Relaxed structures: Zr2HF

In Zr2HF at 6 GPa, every Zr atom was replaced by Sn or Hf. Each began in the structure of Zr2HF, and the atoms and the lattice relaxed at 6 GPa within its symmetry.

Zr2HF (P-4m2), at 6 GPa, relaxed in LDA (SIESTA):
{"group": "P-4m2", "cell": {"a": 3.138, "c": 5.362}, "sites": [["F", "1a", 0, 0, 0], ["H", "1d", 0, 0, 0.5], ["Zr", "2g", 0, 0.5, 0.7167]]}

Sn2HF (P-4m2), at 6 GPa, relaxed in LDA (SIESTA):
{"group": "P-4m2", "cell": {"a": 3.092, "c": 6.716}, "sites": [["F", "1a", 0, 0, 0], ["H", "1d", 0, 0, 0.5], ["Sn", "2g", 0, 0.5, 0.7215]]}

Hf2HF (P-4m2), at 6 GPa, relaxed in LDA (SIESTA):
{"group": "P-4m2", "cell": {"a": 3.131, "c": 5.157}, "sites": [["F", "1a", 0, 0, 0], ["H", "1d", 0, 0, 0.5], ["Hf", "2g", 0, 0.5, 0.7143]]}
